Relaxed structures: BaCN2

Biaxial strain was applied to BaCN2 in the (0001) plane. Positive strain is tensile. Indices refer to the conventional cell of the ordered crystal (R-3m). The atoms and the rest of the lattice relaxed, so that the only stress is the imposed one.

BaCN2 (R-3m), -1% biaxial strain in the (0001) plane, relaxed in HSE06 (VASP):
{"group": "R-3m", "cell": {"a": 4.254, "c": 15.444}, "sites": [["Ba", "3a", 0, 0, 0], ["C", "3b", 0, 0, 0.5], ["N", "6c", 0, 0, 0.4204]]}

BaCN2 (R-3m), -1% biaxial strain in the (0001) plane, relaxed in PBEsol (Quantum ESPRESSO):
{"group": "R-3m", "cell": {"a": 4.223, "c": 15.406}, "sites": [["Ba", "3a", 0, 0, 0], ["C", "3b", 0, 0, 0.5], ["N", "6c", 0, 0, 0.4196]]}

BaCN2 (R-3m), -1% biaxial strain in the (0001) plane, relaxed in r2SCAN (VASP):
{"group": "R-3m", "cell": {"a": 4.257, "c": 15.453}, "sites": [["Ba", "3a", 0, 0, 0], ["C", "3b", 0, 0, 0.5], ["N", "6c", 0, 0, 0.4201]]}

BaCN2 (R-3m), -1% biaxial strain in the (0001) plane, relaxed in SCAN+rVV10 (VASP):
{"group": "R-3m", "cell": {"a": 4.226, "c": 15.436}, "sites": [["Ba", "3a", 0, 0, 0], ["C", "3b", 0, 0, 0.5], ["N", "6c", 0, 0, 0.4203]]}

BaCN2 (R-3m), -0.5% biaxial strain in the (0001) plane, relaxed in HSE06 (VASP):
{"group": "R-3m", "cell": {"a": 4.276, "c": 15.382}, "sites": [["Ba", "3a", 0, 0, 0], ["C", "3b", 0, 0, 0.5], ["N", "6c", 0, 0, 0.4201]]}

BaCN2 (R-3m), -0.5% biaxial strain in the (0001) plane, relaxed in PBEsol (Quantum ESPRESSO):
{"group": "R-3m", "cell": {"a": 4.245, "c": 15.338}, "sites": [["Ba", "3a", 0, 0, 0], ["C", "3b", 0, 0, 0.5], ["N", "6c", 0, 0, 0.4192]]}

BaCN2 (R-3m), -0.5% biaxial strain in the (0001) plane, relaxed in r2SCAN (VASP):
{"group": "R-3m", "cell": {"a": 4.278, "c": 15.387}, "sites": [["Ba", "3a", 0, 0, 0], ["C", "3b", 0, 0, 0.5], ["N", "6c", 0, 0, 0.4198]]}

BaCN2 (R-3m), -0.5% biaxial strain in the (0001) plane, relaxed in SCAN+rVV10 (VASP):
{"group": "R-3m", "cell": {"a": 4.247, "c": 15.368}, "sites": [["Ba", "3a", 0, 0, 0], ["C", "3b", 0, 0, 0.5], ["N", "6c", 0, 0, 0.4199]]}

BaCN2 (R-3m), +0.5% biaxial strain in the (0001) plane, relaxed in HSE06 (VASP):
{"group": "R-3m", "cell": {"a": 4.319, "c": 15.26}, "sites": [["Ba", "3a", 0, 0, 0], ["C", "3b", 0, 0, 0.5], ["N", "6c", 0, 0, 0.4194]]}

BaCN2 (R-3m), +0.5% biaxial strain in the (0001) plane, relaxed in PBEsol (Quantum ESPRESSO):
{"group": "R-3m", "cell": {"a": 4.287, "c": 15.205}, "sites": [["Ba", "3a", 0, 0, 0], ["C", "3b", 0, 0, 0.5], ["N", "6c", 0, 0, 0.4185]]}

BaCN2 (R-3m), +0.5% biaxial strain in the (0001) plane, relaxed in r2SCAN (VASP):
{"group": "R-3m", "cell": {"a": 4.321, "c": 15.255}, "sites": [["Ba", "3a", 0, 0, 0], ["C", "3b", 0, 0, 0.5], ["N", "6c", 0, 0, 0.419]]}

BaCN2 (R-3m), +0.5% biaxial strain in the (0001) plane, relaxed in SCAN+rVV10 (VASP):
{"group": "R-3m", "cell": {"a": 4.29, "c": 15.232}, "sites": [["Ba", "3a", 0, 0, 0], ["C", "3b", 0, 0, 0.5], ["N", "6c", 0, 0, 0.4191]]}

BaCN2 (R-3m), +1% biaxial strain in the (0001) plane, relaxed in HSE06 (VASP):
{"group": "R-3m", "cell": {"a": 4.34, "c": 15.199}, "sites": [["Ba", "3a", 0, 0, 0], ["C", "3b", 0, 0, 0.5], ["N", "6c", 0, 0, 0.4191]]}

BaCN2 (R-3m), +1% biaxial strain in the (0001) plane, relaxed in PBEsol (Quantum ESPRESSO):
{"group": "R-3m", "cell": {"a": 4.309, "c": 15.139}, "sites": [["Ba", "3a", 0, 0, 0], ["C", "3b", 0, 0, 0.5], ["N", "6c", 0, 0, 0.4181]]}

BaCN2 (R-3m), +1% biaxial strain in the (0001) plane, relaxed in r2SCAN (VASP):
{"group": "R-3m", "cell": {"a": 4.343, "c": 15.19}, "sites": [["Ba", "3a", 0, 0, 0], ["C", "3b", 0, 0, 0.5], ["N", "6c", 0, 0, 0.4187]]}

BaCN2 (R-3m), +1% biaxial strain in the (0001) plane, relaxed in SCAN+rVV10 (VASP):
{"group": "R-3m", "cell": {"a": 4.311, "c": 15.164}, "sites": [["Ba", "3a", 0, 0, 0], ["C", "3b", 0, 0, 0.5], ["N", "6c", 0, 0, 0.4188]]}

BaCN2 (R-3m), +1% biaxial strain in the (0001) plane, other dimensions held, relaxed in HSE06 (VASP):
{"group": "R-3m", "cell": {"a": 4.34, "c": 15.319}, "sites": [["Ba", "3a", 0, 0, 0], ["C", "3b", 0, 0, 0.5], ["N", "6c", 0, 0, 0.4197]]}

BaCN2 (R-3m), +1% biaxial strain in the (0001) plane, other dimensions held, relaxed in PBEsol (Quantum ESPRESSO):
{"group": "R-3m", "cell": {"a": 4.309, "c": 15.271}, "sites": [["Ba", "3a", 0, 0, 0], ["C", "3b", 0, 0, 0.5], ["N", "6c", 0, 0, 0.4188]]}

BaCN2 (R-3m), +1% biaxial strain in the (0001) plane, other dimensions held, relaxed in r2SCAN (VASP):
{"group": "R-3m", "cell": {"a": 4.343, "c": 15.321}, "sites": [["Ba", "3a", 0, 0, 0], ["C", "3b", 0, 0, 0.5], ["N", "6c", 0, 0, 0.4193]]}

BaCN2 (R-3m), +1% biaxial strain in the (0001) plane, other dimensions held, relaxed in SCAN+rVV10 (VASP):
{"group": "R-3m", "cell": {"a": 4.311, "c": 15.3}, "sites": [["Ba", "3a", 0, 0, 0], ["C", "3b", 0, 0, 0.5], ["N", "6c", 0, 0, 0.4194]]}
